Relaxed structures: Cu2Sn3

The outermost plane of Cu on both faces of a (0001) film of Cu2Sn3 was replaced by Ni, Ag or Au. The film has 15 atoms in its cell. They relaxed, at the in-plane lattice that an earlier step gave it.

A (0001) film of Cu2Sn3, about 8 Å thick, relaxed in PBEsol (our DFT code):
15
Lattice="6.7422 0 0 -3.3711 5.8389 0 0 0 20.7018" pbc="T T F"
Cu 0 0 6.751
Sn 1.014 2.229 7.785
Sn -1.948 3.846 7.785
Sn 0.933 5.603 7.785
Cu 3.371 1.946 9.029
Cu 0 0 9.091
Sn -1.061 1.946 10.351
Sn 2.216 3.947 10.351
Sn -1.155 5.784 10.351
Cu 0 3.893 11.611
Cu 3.371 1.946 11.673
Sn 4.795 0.047 12.917
Sn 1.014 1.663 12.917
Sn 4.304 4.129 12.917
Cu 0 3.893 13.951

A (0001) film of Cu2Sn3, about 8 Å thick, relaxed in SG4 (VASP):
15
Lattice="6.7422 0 0 -3.3711 5.8389 0 0 0 20.7018" pbc="T T F"
Cu 0 0 6.74
Sn 1.004 2.242 7.812
Sn -1.932 3.848 7.812
Sn 0.927 5.588 7.812
Cu 3.371 1.946 9.035
Cu 0 0 9.081
Sn -1.055 1.946 10.351
Sn 2.213 3.952 10.351
Sn -1.158 5.78 10.351
Cu 0 3.893 11.62
Cu 3.371 1.946 11.667
Sn 4.81 0.044 12.89
Sn 1.004 1.651 12.89
Sn 4.298 4.144 12.89
Cu 0 3.893 13.962

A (0001) film of Cu2Sn3, about 8 Å thick, relaxed in r2SCAN (our DFT code):
15
Lattice="6.7422 0 0 -3.3711 5.8389 0 0 0 20.7018" pbc="T T F"
Cu 0 0 6.714
Sn 1.019 2.235 7.735
Sn -1.945 3.839 7.735
Sn 0.926 5.604 7.735
Cu 3.371 1.946 9.026
Cu 0 0 9.061
Sn -1.05 1.946 10.351
Sn 2.21 3.957 10.351
Sn -1.161 5.775 10.351
Cu 0 3.893 11.641
Cu 3.371 1.946 11.676
Sn 4.797 0.054 12.967
Sn 1.019 1.658 12.967
Sn 4.297 4.127 12.967
Cu 0 3.893 13.987

A (0001) film of Cu2Sn3, about 8 Å thick, with Ni for the outermost Cu, relaxed in PBEsol (our DFT code):
15
Lattice="6.7422 0 0 -3.3711 5.8389 0 0 0 20.2006" pbc="T T F"
Ni 0 0 6.546
Sn 1.018 2.123 7.486
Sn -2.041 3.896 7.486
Sn 1.024 5.659 7.486
Cu 3.371 1.946 8.729
Cu 0 0 8.886
Sn -1.098 1.946 10.1
Sn 2.234 3.915 10.1
Sn -1.137 5.817 10.1
Cu 0 3.893 11.315
Cu 3.371 1.946 11.472
Sn 1.018 1.77 12.714
Sn -2.347 4.073 12.714
Sn 1.33 5.836 12.714
Ni 0 3.893 13.654

A (0001) film of Cu2Sn3, about 8 Å thick, with Ni for the outermost Cu, relaxed in SG4 (VASP):
15
Lattice="6.7422 0 0 -3.3711 5.8389 0 0 0 20.2006" pbc="T T F"
Ni 0 0 6.532
Sn 1.004 2.137 7.5
Sn -2.022 3.901 7.5
Sn 1.018 5.64 7.5
Cu 3.371 1.946 8.734
Cu 0 0 8.873
Sn -1.093 1.946 10.1
Sn 2.232 3.919 10.1
Sn -1.139 5.812 10.1
Cu 0 3.893 11.328
Cu 3.371 1.946 11.467
Sn 1.004 1.755 12.701
Sn -2.353 4.092 12.701
Sn 1.349 5.831 12.701
Ni 0 3.893 13.668

A (0001) film of Cu2Sn3, about 8 Å thick, with Ni for the outermost Cu, relaxed in r2SCAN (our DFT code):
15
Lattice="6.7422 0 0 -3.3711 5.8389 0 0 0 20.2006" pbc="T T F"
Ni 0 0 6.497
Sn 1.03 2.117 7.446
Sn -2.053 3.889 7.446
Sn 1.023 5.672 7.446
Cu 3.371 1.946 8.74
Cu 0 0 8.848
Sn -1.076 1.946 10.1
Sn 2.224 3.934 10.1
Sn -1.148 5.798 10.1
Cu 0 3.893 11.353
Cu 3.371 1.946 11.461
Sn 4.689 0.004 12.755
Sn 1.03 1.776 12.755
Sn 4.394 4.059 12.755
Ni 0 3.893 13.704

A (0001) film of Cu2Sn3, about 8 Å thick, with Ag for the outermost Cu, relaxed in PBEsol (our DFT code):
15
Lattice="6.7422 0 0 -3.3711 5.8389 0 0 0 20.2006" pbc="T T F"
Ag 0 0 6.249
Sn 1.035 2.294 7.57
Sn -1.902 3.796 7.57
Sn 0.867 5.589 7.57
Cu 0 0 8.772
Cu 3.371 1.946 8.819
Sn -1.017 1.946 10.1
Sn 2.194 3.985 10.1
Sn -1.177 5.746 10.1
Cu 3.371 1.946 11.382
Cu 0 3.893 11.428
Sn 4.84 0.097 12.631
Sn 1.035 1.599 12.631
Sn 4.238 4.143 12.631
Ag 0 3.893 13.952

A (0001) film of Cu2Sn3, about 8 Å thick, with Ag for the outermost Cu, relaxed in SG4 (VASP):
15
Lattice="6.7422 0 0 -3.3711 5.8389 0 0 0 20.2006" pbc="T T F"
Ag 0 0 6.236
Sn 1.029 2.3 7.588
Sn -1.894 3.798 7.588
Sn 0.865 5.58 7.588
Cu 0 0 8.758
Cu 3.371 1.946 8.822
Sn -1.012 1.946 10.1
Sn 2.191 3.99 10.1
Sn -1.18 5.742 10.1
Cu 3.371 1.946 11.379
Cu 0 3.893 11.442
Sn 4.848 0.095 12.613
Sn 1.029 1.593 12.613
Sn 4.236 4.151 12.613
Ag 0 3.893 13.965

A (0001) film of Cu2Sn3, about 8 Å thick, with Ag for the outermost Cu, relaxed in r2SCAN (our DFT code):
15
Lattice="6.7422 0 0 -3.3711 5.8389 0 0 0 20.2006" pbc="T T F"
Ag 0 0 6.205
Sn 1.034 2.309 7.544
Sn -1.889 3.789 7.544
Sn 0.855 5.58 7.544
Cu 0 0 8.747
Cu 3.371 1.946 8.815
Sn -1.008 1.946 10.1
Sn 2.189 3.993 10.1
Sn -1.182 5.738 10.1
Cu 3.371 1.946 11.386
Cu 0 3.893 11.454
Sn 4.854 0.103 12.657
Sn 1.034 1.584 12.657
Sn 4.226 4.152 12.657
Ag 0 3.893 13.995

A (0001) film of Cu2Sn3, about 8 Å thick, with Au for the outermost Cu, relaxed in PBEsol (our DFT code):
15
Lattice="6.7422 0 0 -3.3711 5.8389 0 0 0 20.2006" pbc="T T F"
Au 0 0 6.329
Sn 1.035 2.287 7.538
Sn -1.908 3.799 7.538
Sn 0.873 5.592 7.538
Cu 0 0 8.842
Cu 3.371 1.946 8.805
Sn -1.032 1.946 10.1
Sn 2.202 3.972 10.1
Sn -1.169 5.76 10.1
Cu 3.371 1.946 11.396
Cu 0 3.893 11.359
Sn 4.834 0.093 12.662
Sn 1.035 1.606 12.662
Sn 4.244 4.14 12.662
Au 0 3.893 13.872

A (0001) film of Cu2Sn3, about 8 Å thick, with Au for the outermost Cu, relaxed in SG4 (VASP):
15
Lattice="6.7422 0 0 -3.3711 5.8389 0 0 0 20.2006" pbc="T T F"
Au 0 0 6.319
Sn 1.024 2.291 7.56
Sn -1.899 3.807 7.56
Sn 0.875 5.581 7.56
Cu 0 0 8.831
Cu 3.371 1.946 8.806
Sn -1.03 1.946 10.1
Sn 2.201 3.974 10.1
Sn -1.17 5.758 10.1
Cu 3.371 1.946 11.395
Cu 0 3.893 11.37
Sn 4.843 0.086 12.641
Sn 1.024 1.602 12.641
Sn 4.246 4.151 12.641
Au 0 3.893 13.881

A (0001) film of Cu2Sn3, about 8 Å thick, with Au for the outermost Cu, relaxed in r2SCAN (our DFT code):
15
Lattice="6.7422 0 0 -3.3711 5.8389 0 0 0 20.2006" pbc="T T F"
Au 0 0 6.297
Sn 1.036 2.299 7.506
Sn -1.898 3.792 7.506
Sn 0.862 5.586 7.506
Cu 0 0 8.819
Cu 3.371 1.946 8.803
Sn -1.021 1.946 10.1
Sn 2.196 3.981 10.1
Sn -1.175 5.75 10.1
Cu 3.371 1.946 11.398
Cu 0 3.893 11.382
Sn 4.844 0.101 12.694
Sn 1.036 1.593 12.694
Sn 4.233 4.145 12.694
Au 0 3.893 13.904
